Relaxed structures: BiAlO3

In BiAlO3 at 2.5 GPa, every Al atom was replaced by Sc, Ti or Fe. Each began in the structure of BiAlO3, and the atoms and the lattice relaxed at 2.5 GPa within its symmetry.

BiScO3 (R3m), at 2.5 GPa, relaxed in PBEsol (VASP):
{"group": "R3m", "cell": {"a": 5.776, "c": 7.306}, "sites": [["Bi", "3a", 0, 0, 0.5371], ["O", "9b", 0.0243, 0.5122, 0.4119], ["Sc", "3a", 0, 0, 0.9542]]}

BiTiO3 (R3m), at 2.5 GPa, relaxed in PBEsol (VASP):
{"group": "R3m", "cell": {"a": 5.54, "c": 6.837}, "sites": [["Bi", "3a", 0, 0, 0.4877], ["O", "9b", 0.0093, 0.5046, 0.4307], ["Ti", "3a", 0, 0, 0.9474]]}

BiFeO3 (R3m), at 2.5 GPa, spin-polarized, relaxed in PBEsol (VASP):
{"group": "R3m", "cell": {"a": 5.38, "c": 6.775}, "sites": [["Bi", "3a", 0, 0, 0.505], ["Fe", "3a", 0, 0, 0.9433], ["O", "9b", 0.0115, 0.5058, 0.4263]]}
